Tetragonal Eu3ScPt4 from first principles

Eu3ScPt4 was derived from Ca3ScPt4 (P4/mmm) by replacing Ca by Eu.

The geometry is from PBEsol (our DFT code, 420 eV cutoff) under symmetry constraints. Values from the hybrid HSE06 (our DFT code) and the machine-learned potential SevenNet-0 follow a separate relaxation.

Computing times, on virtual CPUs of a shared AMD EPYC server
Method | k-points | One run
PBEsol (our DFT code) | 12×12×3 | 2.1 min on 1 CPU
r2SCAN (our DFT code) | 12×12×3 | 80 s on 2 CPUs
HSE06 (our DFT code) | 10×10×3 | 63 s on 16 CPUs
HSE03 (our DFT code) | 10×10×3 | 88 s on 16 CPUs
SevenNet-0 | n/a | under 1 s on 1 CPU
One run is the wall time to compute the 8-atom cell from scratch, at fixed geometry with those k-points, plus any analysis of its bands, orbitals and charges, which differs between methods.

PBEsol: Without U the 4f levels lie too near the Fermi level. HSE06: An open 4f shell can settle in one of several states, which need not be the lowest. HSE06 tends to make a metal's bands too wide and its moments too large, so a GGA is often nearer to measurement. The density of states is a broadened average over interpolated bands, and can be 20% or more from the value at the Fermi level itself. Bulk Eu3ScPt4 was computed with parallel spins. At its relaxed geometry under PBEsol, the lower of two antiparallel starts ends within 15 meV per magnetic atom, so the true order is left open.

{"space_group": "P4/mmm (No. 123)", "abc_angstrom": [3.41, 3.41, 14.153], "angles": [90, 90, 90], "sites": [["Eu", "1a", 0, 0, 0], ["Eu", "2g", 0, 0, 0.2572], ["Sc", "1b", 0, 0, 0.5], ["Pt", "2h", 0.5, 0.5, 0.1294], ["Pt", "2h", 0.5, 0.5, 0.3971]]}

Property | PBEsol | HSE06 | SevenNet-0
Formation energy (eV/atom) | −0.973 | −0.967 | −1.010
Spin moment per atom (μB) | 2.55 | 2.65 | n/a
Volume per atom (Å³) | 20.57 | 22.09 | 22.14
Bulk modulus (GPa) | 99 | n/a | 80
Density of states at E_F (states/eV per atom) | 2.85 | 0.35 | n/a

It has no band gap in PBEsol, and the states at the Fermi level are mainly Eu f. It has none in HSE06 or HSE03 either. mBEEF in the program VASP has no result, as it failed a test of convergence.

At 0 K, PBEsol finds no imaginary vibration at the zone centre.